Relaxed structures: WMoIrAg

Films of WMoIrAg were cut with (001) or (100) faces. Each has the bulk's composition, and bare surfaces. Indices refer to the conventional cell of the ordered crystal (Pmma). The in-plane lattice was held at the bulk's, and all atoms relaxed.

WMoIrAg (Pmma), relaxed in PBEsol:
{"group": "Pmma", "cell": {"a": 4.464, "b": 2.75, "c": 9.836}, "sites": [["Ag", "2f", 0.25, 0.5, 0.6716], ["Ir", "2f", 0.25, 0.5, 0.1645], ["Mo", "2e", 0.25, 0, 0.4194], ["W", "2e", 0.25, 0, 0.9211]]}

The (001) surface of WMoIrAg (Pmma), 9.8 Å film, relaxed in r2SCAN:
8
Lattice="4.4815 0 0 0 2.7615 0 0 0 21.2498" pbc="T T F"
Mo 3.361 0 6.702
Ag 1.12 1.381 7.247
Ir 3.361 1.381 8.98
W 1.12 0 9.834
W 3.361 0 11.415
Ir 1.12 1.381 12.27
Ag 3.361 1.381 14.002
Mo 1.12 0 14.548

The (001) surface of WMoIrAg (Pmma), 9.8 Å film, relaxed in PBEsol:
8
Lattice="4.4641 0 0 0 2.7497 0 0 0 21.2498" pbc="T T F"
Mo 3.348 0 6.723
Ag 1.116 1.375 7.282
Ir 3.348 1.375 8.995
W 1.116 0 9.833
W 3.348 0 11.416
Ir 1.116 1.375 12.255
Ag 3.348 1.375 13.968
Mo 1.116 0 14.527

The (100) surface of WMoIrAg (Pmma), 8.9 Å film, relaxed in r2SCAN:
16
Lattice="2.7615 0 0 0 9.9189 0 0 0 19.6962" pbc="T T F"
Ag 1.381 2.945 5.85
Mo 0 5.639 6.534
W 0 0.398 6.604
Ir 1.381 8.059 6.774
Mo 0 3.897 8.186
Ir 1.381 1.533 8.564
W 0 8.97 8.82
Ag 1.381 6.319 9.056
Ag 1.381 3.599 10.64
W 0 0.949 10.876
Ir 1.381 8.385 11.132
Mo 0 6.022 11.51
Ir 1.381 1.86 12.922
W 0 9.521 13.092
Mo 0 4.28 13.162
Ag 1.381 6.974 13.846

The (100) surface of WMoIrAg (Pmma), 8.9 Å film, relaxed in PBEsol:
16
Lattice="2.7497 0 0 0 9.8361 0 0 0 19.6962" pbc="T T F"
Ag 1.375 2.998 5.959
W 0 0.467 6.604
Mo 0 5.634 6.568
Ir 1.375 8.044 6.74
Mo 0 3.909 8.273
Ir 1.375 1.541 8.597
W 0 8.914 8.801
Ag 1.375 6.335 9.011
Ag 1.375 3.502 10.685
W 0 0.922 10.895
Ir 1.375 8.295 11.099
Mo 0 5.928 11.423
Ir 1.375 1.792 12.956
Mo 0 4.202 13.129
W 0 9.369 13.093
Ag 1.375 6.838 13.737
